Relaxed structures: ZnWO4

Films of ZnWO4 with (010) faces were cut to different thicknesses. Each has the bulk's composition, and bare surfaces. The in-plane lattice was held at the bulk's, and all atoms relaxed.

ZnWO4 (P2/c), relaxed in PBE (Quantum ESPRESSO):
{"group": "P2/c", "cell": {"a": 4.736, "b": 5.818, "c": 4.967, "beta": 90.88}, "sites": [["O", "4g", 0.2154, 0.1055, 0.4368], ["O", "4g", 0.256, 0.3735, 0.9032], ["W", "2e", 0, 0.1805, 0.75], ["Zn", "2f", 0.5, 0.3187, 0.25]]}

The (010) surface of ZnWO4 (P2/c), 5.8 Å film, relaxed in PBE (Quantum ESPRESSO):
12
Lattice="4.967 -0.0008 0 -0.0724 4.735 0 0 0 17.3427" pbc="T T F"
O 2.126 1.143 6.465
O 0.285 3.592 6.465
Zn 3.689 2.367 7.059
W 1.242 0 7.534
O 4.7 1.043 8.086
O 2.678 3.691 8.086
O 2.216 1.044 9.256
O 0.195 3.691 9.256
W 3.725 -0.001 9.809
Zn 1.206 2.367 10.283
O 4.61 1.143 10.877
O 2.768 3.591 10.877

The (010) surface of ZnWO4 (P2/c), 11.6 Å film, relaxed in PBE (Quantum ESPRESSO):
24
Lattice="4.967 -0.0008 0 -0.0724 4.735 0 0 0 23.1609" pbc="T T F"
O 2.122 1.148 6.472
O 0.289 3.587 6.472
Zn 3.689 2.367 7.025
W 1.242 0 7.545
O 4.677 1.038 8.067
O 2.701 3.695 8.067
O 2.172 1.02 9.263
O 0.239 3.715 9.263
W 3.725 -0.001 9.734
Zn 1.206 2.367 10.49
O 4.471 1.209 10.852
O 2.907 3.525 10.852
O 1.988 1.209 12.309
O 0.423 3.526 12.309
Zn 3.689 2.367 12.671
W 1.242 0 13.427
O 4.655 1.02 13.897
O 2.723 3.714 13.897
O 2.193 1.039 15.094
O 0.218 3.696 15.094
W 3.725 -0.001 15.616
Zn 1.206 2.367 16.136
O 4.606 1.147 16.689
O 2.773 3.587 16.689

The (010) surface of ZnWO4 (P2/c), 17.5 Å film, relaxed in PBE (Quantum ESPRESSO):
36
Lattice="4.967 -0.0008 0 -0.0724 4.735 0 0 0 28.9792" pbc="T T F"
O 2.122 1.148 6.458
O 0.289 3.587 6.458
Zn 3.689 2.367 7.007
W 1.242 0 7.531
O 4.676 1.038 8.051
O 2.702 3.695 8.051
O 2.171 1.02 9.25
O 0.24 3.714 9.25
W 3.725 -0.001 9.718
Zn 1.206 2.367 10.488
O 4.472 1.209 10.836
O 2.906 3.525 10.836
O 1.986 1.21 12.31
O 0.425 3.525 12.31
Zn 3.689 2.367 12.635
W 1.242 0 13.434
O 4.639 1.019 13.875
O 2.739 3.715 13.875
O 2.155 1.02 15.104
O 0.256 3.715 15.104
W 3.725 -0.001 15.545
Zn 1.206 2.367 16.345
O 4.469 1.21 16.669
O 2.909 3.524 16.669
O 1.989 1.209 18.143
O 0.422 3.525 18.143
Zn 3.689 2.367 18.491
W 1.242 0 19.262
O 4.655 1.02 19.729
O 2.723 3.714 19.729
O 2.193 1.039 20.929
O 0.218 3.696 20.929
W 3.725 -0.001 21.449
Zn 1.206 2.367 21.972
O 4.605 1.147 22.522
O 2.773 3.587 22.522
